Crystal record: CoNi3Mn2 (P3m1)

CoNi3Mn2 was built from CoNi3Cu2 (P3m1; itself made from Ni by substitution) by replacing Cu by Mn.

How was it computed?
Our DFT code relaxed the cell in r2SCAN, with our DFT code's soft PAW datasets, plane waves to 500 eV, Gaussian smearing of 0.1 eV. A copy was also relaxed with the hybrid HSE06 (our DFT code) and PBEsol (our DFT code).

Computing times, on virtual CPUs of a shared AMD EPYC server
Method | k-points | One run
r2SCAN (our DFT code) | 16×16×3 | 2 min on 1 CPU
PBEsol (our DFT code) | 16×16×3 | 96 s on 1 CPU
LAK (VASP) | 16×16×3 | not given
TASK (VASP) | 16×16×3 | not given
HSEsol (our DFT code) | 13×13×3 | 63 s on 12 CPUs
HSE06 (our DFT code) | 13×13×3 | 74 s on 12 CPUs
PBEsol+DMFT (w2dynamics) | 22×22×4 | not given
One run is the wall time to compute the 6-atom cell from scratch, at fixed geometry with those k-points, plus any analysis of its bands, orbitals and charges, which differs between methods. DMFT's k-points and times are for primitive cells, which can have fewer atoms, and one run covers its bands and all the iterations of its loop.

r2SCAN tends to overstate a metal's moments. The formation energy's elemental references include antiferromagnetic fcc Mn. HSE06 tends to make a metal's bands too wide and its moments too large, so a GGA is often nearer to measurement. The spins were started parallel, and another order may lie lower.

Where are the atoms?
data_CoNi3Mn2
_symmetry_space_group_name_H-M 'P3m1'
_symmetry_Int_Tables_number 156
_cell_length_a 2.552
_cell_length_b 2.552
_cell_length_c 12.286
_cell_angle_alpha 90
_cell_angle_beta 90
_cell_angle_gamma 120
loop_
_atom_site_label
_atom_site_fract_x
_atom_site_fract_y
_atom_site_fract_z
Co1 0.3333 0.6667 0.6701
Ni1 0 0 0.9928
Ni2 0.6667 0.3333 0.8299
Ni3 0 0 0.5079
Mn1 0.6667 0.3333 0.3393
Mn2 0.3333 0.6667 0.16

What does the calculation predict?
Formation energy (eV/atom): r2SCAN gives 0.095, PBEsol gives 0.008
Spin moment per atom (μB): r2SCAN gives 1.76, HSE06 gives 2.21, PBEsol gives 0.53
Volume per atom (Å³): r2SCAN gives 11.55, PBEsol gives 10.36
Bulk modulus (GPa): PBEsol gives 254

It has no band gap in r2SCAN, and the states at the Fermi level are mainly Ni d and Mn d. It has none in HSE06 either. The machine-learned potential MACE-MPA-0 disagrees on the bulk modulus, giving 173 GPa. Dynamical mean-field theory (PBEsol+DMFT in w2dynamics; U = 7.3 eV and J = 0.88 eV on Co d; U = 6 eV and J = 0.76 eV on Mn d; U = 8.5 eV and J = 0.93 eV on Ni d) describes the paramagnet at 600 K. Such results depend on U and J. The paramagnet is a bad metal, in which d electrons of Mn scatter too strongly to form quasiparticles, so it has no mass enhancement. It has unscreened d moments of up to 2.9 μB.

What is known of its stability?
At 0 K, r2SCAN finds no imaginary vibration at the zone centre. In r2SCAN it is unstable against its elements.